Relaxed structures: MoSe2

The amount of Nb in strained MoSe2 was varied, by putting it in place of one Mo atom in cells of 24 and 12 atoms. In each cell the atoms and the lattice normal to the strained plane relaxed.

Nb substituting for Mo in MoSe2 (P63/mmc), under +3% of biaxial strain in the (0001) plane, 12.5% Nb, relaxed in PBE+D3(BJ) (VASP):
{"group": "P-6m2", "cell": {"a": 6.753, "c": 12.483}, "sites": [["Mo", "1e", "2/3", "1/3", 0], ["Mo", "3j", 0.1667, 0.3334, 0], ["Mo", "3k", 0.0016, 0.5008, 0.5], ["Nb", "1b", 0, 0, 0.5], ["Se", "2g", 0, 0, 0.1313], ["Se", "2i", "2/3", "1/3", 0.3701], ["Se", "6n", 0.0001, 0.5, 0.1314], ["Se", "6n", 0.1689, 0.3377, 0.3677]]}

Nb substituting for Mo in MoSe2 (P63/mmc), under +3% of biaxial strain in the (0001) plane, 25% Nb, spin-polarized, relaxed in PBE+D3(BJ) (VASP):
12
Lattice="3.3765 0 0 -1.6883 2.9242 0 0 0 25.1279" pbc="T T T"
Se 0 1.949 1.484
Mo 1.688 0.975 3.123
Se 0 1.949 4.765
Se 1.688 0.975 7.722
Nb 0 1.949 9.423
Se 1.688 0.975 11.124
Se 0 1.949 14.081
Mo 1.688 0.975 15.723
Se 0 1.949 17.362
Se 1.688 0.975 20.346
Mo 0 1.949 21.987
Se 1.688 0.975 23.628
